Relaxed structures: IrWO4

A uniaxial stress strained IrWO4 along [100]. Positive strain is tensile. Indices refer to the conventional cell of the ordered crystal (I41md). On the tetragonal axes of the simpler crystal in which W and Ir aren't told apart, [100] is of the type <110>. The atoms and the rest of the lattice relaxed, so that the only stress is the imposed one.

IrWO4 (I41md), -1.6% uniaxial strain along [100], relaxed in r2SCAN (VASP):
{"group": "Imm2", "cell": {"a": 6.416, "b": 6.497, "c": 6.379}, "sites": [["Ir", "2a", 0, 0, 0.5013], ["Ir", "2b", 0, 0.5, 0.2503], ["O", "4c", 0.1888, 0, 0.7592], ["O", "4c", 0.1941, 0, 0.2447], ["O", "4d", 0, 0.3049, 0.9935], ["O", "4d", 0, 0.311, 0.5091], ["W", "2a", 0, 0, 0.9929], ["W", "2b", 0, 0.5, 0.7425]]}

IrWO4 (I41md), -1.6% uniaxial strain along [100], relaxed in PBEsol (VASP):
{"group": "Imm2", "cell": {"a": 6.403, "b": 6.479, "c": 6.332}, "sites": [["Ir", "2a", 0, 0, 0.5013], ["Ir", "2b", 0, 0.5, 0.2503], ["O", "4c", 0.1908, 0, 0.7584], ["O", "4c", 0.1923, 0, 0.245], ["O", "4d", 0, 0.3067, 0.9937], ["O", "4d", 0, 0.3089, 0.5084], ["W", "2a", 0, 0, 0.9939], ["W", "2b", 0, 0.5, 0.7435]]}

IrWO4 (I41md), -0.8% uniaxial strain along [100], relaxed in r2SCAN (VASP):
{"group": "Imm2", "cell": {"a": 6.468, "b": 6.508, "c": 6.349}, "sites": [["Ir", "2a", 0, 0, 0.5011], ["Ir", "2b", 0, 0.5, 0.2507], ["O", "4c", 0.1895, 0, 0.7597], ["O", "4c", 0.1947, 0, 0.2436], ["O", "4d", 0, 0.3048, 0.993], ["O", "4d", 0, 0.3105, 0.5097], ["W", "2a", 0, 0, 0.9933], ["W", "2b", 0, 0.5, 0.7432]]}

IrWO4 (I41md), -0.8% uniaxial strain along [100], relaxed in PBEsol (VASP):
{"group": "Imm2", "cell": {"a": 6.455, "b": 6.492, "c": 6.299}, "sites": [["Ir", "2a", 0, 0, 0.5011], ["Ir", "2b", 0, 0.5, 0.2507], ["O", "4c", 0.1917, 0, 0.7588], ["O", "4c", 0.1932, 0, 0.2441], ["O", "4d", 0, 0.3063, 0.9935], ["O", "4d", 0, 0.3082, 0.5088], ["W", "2a", 0, 0, 0.9939], ["W", "2b", 0, 0.5, 0.7438]]}

IrWO4 (I41md), +0.8% uniaxial strain along [100], relaxed in r2SCAN (VASP):
{"group": "Imm2", "cell": {"a": 6.533, "b": 6.572, "c": 6.284}, "sites": [["Ir", "2a", 0, 0, 0.4992], ["Ir", "2b", 0, 0.5, 0.2488], ["O", "4c", 0.1908, 0.5, 0.9894], ["O", "4c", 0.1958, 0.5, 0.508], ["O", "4d", 0, 0.1908, 0.2394], ["O", "4d", 0, 0.1963, 0.7584], ["W", "2a", 0, 0, 0.0058], ["W", "2b", 0, 0.5, 0.7558]]}

IrWO4 (I41md), +0.8% uniaxial strain along [100], relaxed in PBEsol (VASP):
{"group": "Imm2", "cell": {"a": 6.526, "b": 6.559, "c": 6.221}, "sites": [["Ir", "2a", 0, 0, 0.4992], ["Ir", "2b", 0, 0.5, 0.2487], ["O", "4c", 0.1937, 0.5, 0.9904], ["O", "4c", 0.1951, 0.5, 0.507], ["O", "4d", 0, 0.1937, 0.2404], ["O", "4d", 0, 0.1956, 0.7575], ["W", "2a", 0, 0, 0.0058], ["W", "2b", 0, 0.5, 0.7558]]}

IrWO4 (I41md), +1.6% uniaxial strain along [100], relaxed in r2SCAN (VASP):
{"group": "Imm2", "cell": {"a": 6.549, "b": 6.624, "c": 6.247}, "sites": [["Ir", "2a", 0, 0, 0.4994], ["Ir", "2b", 0, 0.5, 0.2486], ["O", "4c", 0.1916, 0.5, 0.9891], ["O", "4c", 0.1963, 0.5, 0.5083], ["O", "4d", 0, 0.1915, 0.239], ["O", "4d", 0, 0.1973, 0.7593], ["W", "2a", 0, 0, 0.0053], ["W", "2b", 0, 0.5, 0.7554]]}

IrWO4 (I41md), +1.6% uniaxial strain along [100], relaxed in PBEsol (VASP):
{"group": "Imm2", "cell": {"a": 6.555, "b": 6.611, "c": 6.165}, "sites": [["Ir", "2a", 0, 0, 0.4994], ["Ir", "2b", 0, 0.5, 0.2485], ["O", "4c", 0.1953, 0.5, 0.99], ["O", "4c", 0.1963, 0.5, 0.5073], ["O", "4d", 0, 0.1951, 0.24], ["O", "4d", 0, 0.1973, 0.7582], ["W", "2a", 0, 0, 0.0054], ["W", "2b", 0, 0.5, 0.7557]]}

IrWO4 (I41md), +1.6% uniaxial strain along [100], other dimensions held, relaxed in r2SCAN (VASP):
{"group": "Imm2", "cell": {"a": 6.52, "b": 6.624, "c": 6.317}, "sites": [["Ir", "2a", 0, 0, 0.4995], ["Ir", "2b", 0, 0.5, 0.2483], ["O", "4c", 0.1903, 0.5, 0.9892], ["O", "4c", 0.1952, 0.5, 0.5078], ["O", "4d", 0, 0.1901, 0.2391], ["O", "4d", 0, 0.1965, 0.7592], ["W", "2a", 0, 0, 0.0059], ["W", "2b", 0, 0.5, 0.756]]}

IrWO4 (I41md), +1.6% uniaxial strain along [100], other dimensions held, relaxed in PBEsol (VASP):
{"group": "Imm2", "cell": {"a": 6.507, "b": 6.611, "c": 6.263}, "sites": [["Ir", "2a", 0, 0, 0.4997], ["Ir", "2b", 0, 0.5, 0.2482], ["O", "4c", 0.1928, 0.5, 0.9902], ["O", "4c", 0.1941, 0.5, 0.5067], ["O", "4d", 0, 0.1927, 0.2401], ["O", "4d", 0, 0.1956, 0.7583], ["W", "2a", 0, 0, 0.0057], ["W", "2b", 0, 0.5, 0.7558]]}
